Relaxed structures: TiCo4Al

One point defect at a time was put into TiCo4Al: Al vacancy; Co-on-Al antisite. The perfect cell has 24 atoms. Its lattice was held, and the atoms relaxed.

TiCo4Al (F-43m), relaxed in r2SCAN (VASP):
{"group": "F-43m", "cell": {"a": 6.529}, "sites": [["Al", "4c", 0.25, 0.25, 0.25], ["Co", "16e", 0.1241, 0.1241, 0.6241], ["Ti", "4a", 0, 0, 0]]}

A neutral Al vacancy in TiCo4Al (F-43m), 24-atom cell, spin-polarized, relaxed in r2SCAN (VASP):
{"group": "P-43m", "cell": {"a": 6.529}, "sites": [["Al", "3d", 0, 0, 0.5], ["Co", "4e", 0.1253, 0.1253, 0.8747], ["Co", "12i", 0.1246, 0.3748, 0.6252], ["Ti", "4e", 0.2612, 0.2612, 0.2612]]}

A neutral Al vacancy in TiCo4Al (F-43m), 24-atom cell, spin-polarized, relaxed in PBEsol (GPAW):
{"group": "P-43m", "cell": {"a": 6.528}, "sites": [["Al", "3d", 0, 0, 0.5], ["Co", "4e", 0.125, 0.125, 0.875], ["Co", "12i", 0.122, 0.3726, 0.6274], ["Ti", "4e", 0.2646, 0.2646, 0.2646]]}

A neutral Co-on-Al antisite in TiCo4Al (F-43m), 24-atom cell, spin-polarized, relaxed in r2SCAN (VASP):
{"group": "P-43m", "cell": {"a": 6.529}, "sites": [["Al", "3d", 0, 0, 0.5], ["Co", "1b", 0.5, 0.5, 0.5], ["Co", "4e", 0.1257, 0.1257, 0.8743], ["Co", "12i", 0.1251, 0.3754, 0.6246], ["Ti", "4e", 0.2585, 0.2585, 0.2585]]}

A neutral Co-on-Al antisite in TiCo4Al (F-43m), 24-atom cell, spin-polarized, relaxed in PBEsol (GPAW):
{"group": "P-43m", "cell": {"a": 6.528}, "sites": [["Al", "3d", 0, 0, 0.5], ["Co", "1b", 0.5, 0.5, 0.5], ["Co", "4e", 0.1256, 0.1256, 0.8744], ["Co", "12i", 0.1272, 0.3752, 0.6248], ["Ti", "4e", 0.2592, 0.2592, 0.2592]]}
